Relaxed structures: Mg2Hg

One point defect at a time was put into Mg2Hg: Mg vacancy (site 1 of 2); Hg interstitial. The perfect cell has 24 atoms. Its lattice was held, and the atoms relaxed.

A neutral Mg vacancy (site 1 of 2) in Mg2Hg (Pnma), 24-atom cell, relaxed in PBEsol (VASP):
23
Lattice="-6.1151 4.6141 0 6.1151 4.6141 0 0 4.6141 -8.8047" pbc="T T T"
Mg 1.272 7.962 -8.214
Mg -4.843 8.188 -8.214
Hg -1.693 8.058 -7.78
Hg 4.422 8.092 -7.78
Mg 2.774 10.382 -6.955
Mg -0.205 5.768 -6.26
Mg -0.408 10.382 -6.322
Hg -4.877 8.039 -5.39
Hg 1.238 8.11 -5.39
Mg -2.003 8.06 -4.954
Mg 4.113 8.09 -4.954
Mg 1.998 5.768 -3.963
Mg -4.207 5.768 -3.891
Hg -1.364 5.768 -3.356
Hg 4.825 5.768 -3.404
Mg 0.267 3.5 -2.502
Mg 0.267 8.035 -2.502
Mg -2.784 3.402 -1.87
Mg 3.331 3.519 -1.87
Hg -4.324 5.768 -1.088
Hg 1.662 5.768 -1.015
Mg -1.019 1.154 -0.539
Mg -1.221 5.768 -0.489

A neutral Hg interstitial in Mg2Hg (Pnma), 24-atom cell, relaxed in PBEsol (VASP):
25
Lattice="-6.1151 4.6141 0 6.1151 4.6141 0 0 4.6141 -8.8047" pbc="T T T"
Mg 3.324 10.378 -8.255
Mg -4.8 8.004 -8.167
Mg 1.29 8.161 -8.174
Hg 4.628 8.039 -7.723
Hg -1.513 8.126 -7.724
Mg 2.865 5.787 -6.795
Mg -0.366 5.784 -6.215
Mg -0.165 10.394 -6.215
Hg -3.326 5.791 -5.739
Hg 1.131 7.982 -5.279
Hg -4.991 8.199 -5.275
Mg 4.114 8.03 -4.88
Mg -1.997 8.154 -4.876
Mg 2.048 5.782 -3.899
Mg -4.615 5.777 -3.386
Hg 4.783 5.783 -3.296
Hg -1.693 5.782 -3.191
Mg 0.143 3.683 -2.559
Mg 0.146 7.875 -2.556
Mg -2.787 3.304 -1.773
Mg 3.327 3.636 -1.772
Hg 1.458 5.777 -1.249
Mg -0.361 1.16 -0.692
Hg -3.847 5.778 -0.722
Mg -1.091 5.775 -0.424
